Fe2NiAu3 (Fd-3m)

The starting structure is that of NiCd (Fd-3m), with the Ni on one of its sites replaced by Fe, and Cd replaced by Au.

VASP relaxed the atoms and the lattice in PBE, with PBE PAW potentials (Fe_pv, Ni_pv, Au), a 520 eV cutoff, Gaussian smearing of 0.1 eV and 4×4×4 k-points along the computed cell's own vectors. The spins are collinear and spin–orbit coupling is left out, so no moment has an orbital part. An atom's moment is the part within a sphere round it, so the atoms' moments needn't add up to the cell's. In a test, such moments on V to Ni lay typically 0.2 to 0.4 μB from measured ordered moments. In a test, a search of spin orders like the one below ended with antiparallel spins for three in four known antiferromagnets, and with parallel ones for seven in eight ferromagnets.

Computing times, on virtual CPUs of a shared server
Method | k-points | Work | Runs | Total CPU time
PBE (VASP) | 4×4×4 | 1 cell of 24 atoms, relaxed | 6 | 4.3 h
A total includes any relaxation, mostly from another method's geometry, and further runs for band edges, spin states, other properties or references, whose cells and meshes can differ.

The PBE formation energy is against the pure elements, each relaxed by the same method, and has no fitted corrections. In a test on known compounds, such values lay typically 0.05 eV per atom from measured enthalpies, and over 0.18 in one case of ten.

Property | Method and value
Net spin moment of the 24-atom cell | PBE gives 24.91 μB
Formation energy | PBE gives 0.073 eV/atom
Volume | PBE gives 14.94 Å³ per atom

In PBE the state given has parallel spins, and no gap or one of under 0.1 eV. Its spins started with sizes of 3 μB on Fe and 1.5 μB on Ni. The crystal was first relaxed from a start with parallel spins, and two other patterns of signs were then tried at that geometry. The first state is the one given. The nearest other had antiparallel spins that don't cancel, with a net moment of 18.55 μB for this cell, and lay 55 meV per atom of Fe or Ni above it. An order that wasn't tried may lie lower. The relaxation kept the symmetry of the atoms and their starting spins. Any distortions of under 0.02 Å were then averaged out.

As the formation energy is positive, the crystal is unstable against its elements in this method.

The crystal is cubic, Fd-3m (No. 227, origin choice 1), with a = 11.278 Å. These and the sites are of the conventional cell, and the computed one has 24 atoms.

Element | Site | Position | Spin moment in PBE (μB)
Fe | 32e | 0.0787, 0.0787, 0.4213 | 2.77
Ni | 16d | 0.1250, 0.1250, 0.6250 | 0.68
Au | 48f | 0, 0, 0.1945 | 0.02